AgAlSTe (P1)

This crystal was modelled from CuAlSTe (I212121; itself made from CuAlTe2 by substitution) by replacing Cu by Ag, then rearranging the S and Te atoms into a pattern of space group P1.

How was it computed?
VASP relaxed the cell in r2SCAN, with PBE PAW potentials (Al, S, Ag, Te), a 450 eV cutoff, Gaussian smearing of 0.02 eV. That geometry also served for the hybrid HSE06@PBE (GPAW).

Computing times, on virtual CPUs of a shared Intel Xeon server
Method | k-points | One run
r2SCAN (VASP) | 4×4×3 | not given
r2SCAN (GPAW) | 4×4×3 | 17 min on 8 CPUs
HSE06@PBE (GPAW) | 2×2×2 | 3.1 min on 4 CPUs
One run is the wall time to compute the 16-atom cell from scratch, at fixed geometry with those k-points, plus any analysis of its bands, orbitals and charges, which differs between methods.

Spin-orbit coupling is left out of the properties listed below, though the crystal holds Te. The formation energy's elemental references include the S8 molecule.

Where are the atoms?
The crystal is triclinic (P1). Its primitive cell in extended XYZ format, in Å:
16
Lattice="3.0284 3.1248 5.6025 -2.9628 -3.019 5.5106 6.0017 -6.1536 -0.0239" pbc="T T T"
Al 0.028 -1.582 4.342
Al 5.823 -1.412 4.154
Al 2.931 -1.573 6.875
Al 3.161 -7.729 6.795
S -1.452 -2.811 5.531
S 4.465 -2.637 5.535
S 1.499 -0.354 5.583
S 1.767 -2.948 8.313
Te 1.509 -6.183 5.514
Te 1.364 -3.089 2.723
Te 4.446 -6.094 8.368
Te 4.626 -6.247 2.707
Ag 3.094 1.407 4.373
Ag 3.275 -4.44 4.237
Ag 0.056 -4.279 6.974
Ag 5.954 -4.555 6.599

What is known of its stability?
At 0 K, the machine-learned potential SevenNet-l3i5 finds no imaginary vibration in a supercell of 32 atoms. In r2SCAN another ordering, of space group Cc, lies 11 meV/atom lower.

What does the calculation predict?
Band gap (eV): r2SCAN gives 1.53, HSE06@PBE gives 1.92
Formation energy (eV/atom): r2SCAN gives −0.637
Volume per atom (Å³): r2SCAN gives 25.61
Harmonic-mean electron mass (m_e): r2SCAN gives 0.210

In r2SCAN the gap is direct in this ordered cell; the valence edge is mainly Te p and Ag d. LDA in the program GPAW disagrees on the band gap, giving 0.88 eV. PBEsol in the program VASP disagrees on the band gap, giving 0.97 eV.